Relaxed structures: PtNi3Ge4

In PtNi3Ge4, every Ge atom was replaced by Al or Si. Each began in the structure of PtNi3Ge4, and the atoms and the lattice relaxed within its symmetry.

PtNi3Ge4 (P4/mmm), unstable to distortion according to a learned potential, relaxed in r2SCAN (VASP):
{"group": "P4/mmm", "cell": {"a": 2.995, "c": 12.041}, "sites": [["Ge", "2g", 0, 0, 0.1408], ["Ge", "2g", 0, 0, 0.3809], ["Ni", "1d", 0.5, 0.5, 0.5], ["Ni", "2h", 0.5, 0.5, 0.2662], ["Pt", "1c", 0.5, 0.5, 0]]}

PtNi3Ge4 (P4/mmm), unstable to distortion according to a learned potential, relaxed in PBE (CP2K):
{"group": "P4/mmm", "cell": {"a": 3.051, "c": 12.153}, "sites": [["Ge", "2g", 0, 0, 0.1392], ["Ge", "2g", 0, 0, 0.3803], ["Ni", "1d", 0.5, 0.5, 0.5], ["Ni", "2h", 0.5, 0.5, 0.2665], ["Pt", "1c", 0.5, 0.5, 0]]}

PtNi3Al4 (P4/mmm), relaxed in PBEsol (VASP):
{"group": "P4/mmm", "cell": {"a": 2.897, "c": 11.811}, "sites": [["Al", "2g", 0, 0, 0.1414], ["Al", "2g", 0, 0, 0.3801], ["Ni", "1d", 0.5, 0.5, 0.5], ["Ni", "2h", 0.5, 0.5, 0.2607], ["Pt", "1c", 0.5, 0.5, 0]]}

PtNi3Si4 (P4/mmm), unstable to distortion according to a learned potential, relaxed in PBEsol (VASP) (doubtful):
{"group": "P4/mmm", "cell": {"a": 2.797, "c": 12.072}, "sites": [["Ni", "1d", 0.5, 0.5, 0.5], ["Ni", "2h", 0.5, 0.5, 0.268], ["Pt", "1c", 0.5, 0.5, 0], ["Si", "2g", 0, 0, 0.1465], ["Si", "2g", 0, 0, 0.3837]]}

PtNi3Si4 (P4/mmm), unstable to distortion according to a learned potential, relaxed in r2SCAN (VASP):
{"group": "P4/mmm", "cell": {"a": 2.793, "c": 12.077}, "sites": [["Ni", "1d", 0.5, 0.5, 0.5], ["Ni", "2h", 0.5, 0.5, 0.2691], ["Pt", "1c", 0.5, 0.5, 0], ["Si", "2g", 0, 0, 0.148], ["Si", "2g", 0, 0, 0.3842]]}

PtNi3Si4 (P4/mmm), unstable to distortion according to a learned potential, relaxed in PBE (CP2K):
{"group": "P4/mmm", "cell": {"a": 2.84, "c": 12.092}, "sites": [["Ni", "1d", 0.5, 0.5, 0.5], ["Ni", "2h", 0.5, 0.5, 0.2673], ["Pt", "1c", 0.5, 0.5, 0], ["Si", "2g", 0, 0, 0.1461], ["Si", "2g", 0, 0, 0.3834]]}

PtNi3Si4 (P4/mmm), held on the lattice of PtNi3Ge4, relaxed in PBEsol (VASP):
{"group": "P4/mmm", "cell": {"a": 2.989, "c": 11.959}, "sites": [["Ni", "1d", 0.5, 0.5, 0.5], ["Ni", "2h", 0.5, 0.5, 0.2712], ["Pt", "1c", 0.5, 0.5, 0], ["Si", "2g", 0, 0, 0.1417], ["Si", "2g", 0, 0, 0.3821]]}

PtNi3Si4 (P4/mmm), held on the lattice of PtNi3Ge4, relaxed in PBE (CP2K):
{"group": "P4/mmm", "cell": {"a": 3.051, "c": 12.152}, "sites": [["Ni", "1d", 0.5, 0.5, 0.5], ["Ni", "2h", 0.5, 0.5, 0.2755], ["Pt", "1c", 0.5, 0.5, 0], ["Si", "2g", 0, 0, 0.139], ["Si", "2g", 0, 0, 0.3817]]}
